Trigonal Zr2CoAuSn2 from first principles

This crystal was built from Zr2IrAuSn2 (R3m; itself made from HfNiSn by substitution) by replacing Ir by Co.

How was it computed?
The geometry is from PBEsol (420 eV cutoff) under symmetry constraints. Values from the machine-learned potential MACE-MPA-0 follow a separate relaxation.

Computing times, on virtual CPUs of a shared Intel Xeon (Granite Rapids) server
Method | k-points | One run
PBEsol | 7×7×7 | 2 min on 1 CPU
MACE-MPA-0 | n/a | under 1 s on 1 CPU
One run is the wall time to compute the 6-atom cell from scratch, at fixed geometry with those k-points, plus any analysis of its bands, orbitals and charges, which differs between methods.

The properties listed below are for a state with no moment on Co.

Where are the atoms?
data_Zr2CoAuSn2
_symmetry_space_group_name_H-M 'R3m'
_symmetry_Int_Tables_number 160
_cell_length_a 4.418
_cell_length_b 4.418
_cell_length_c 21.584
_cell_angle_alpha 90
_cell_angle_beta 90
_cell_angle_gamma 120
loop_
_atom_site_label
_atom_site_fract_x
_atom_site_fract_y
_atom_site_fract_z
Zr1 0 0 0.9921
Zr2 0 0 0.5059
Sn1 0 0 0.7569
Sn2 0 0 0.2436
Co1 0 0 0.8775
Au1 0 0 0.374

What is known of its stability?
At 0 K, MACE-MPA-0 finds no imaginary vibration in a supercell of 24 atoms.

What does the calculation predict?
Property | Method and value
Band gap (eV) | PBEsol gives 0.85
Formation energy (eV/atom) | PBEsol gives −0.664, MACE-MPA-0 gives −0.551
Volume per atom (Å³) | PBEsol gives 20.27, MACE-MPA-0 gives 21.11
Bulk modulus (GPa) | PBEsol gives 132, MACE-MPA-0 gives 123
Harmonic-mean electron mass (m_e) | PBEsol gives 1.161
Harmonic-mean hole mass (m_e) | PBEsol gives 0.51
Shear modulus (GPa) | PBEsol gives 66, MACE-MPA-0 gives 55
Debye temperature from elasticity (K) | PBEsol gives 325, MACE-MPA-0 gives 301

In PBEsol the gap is indirect; the valence edge is mainly Zr d; the conduction edge is mainly Co d and Zr d.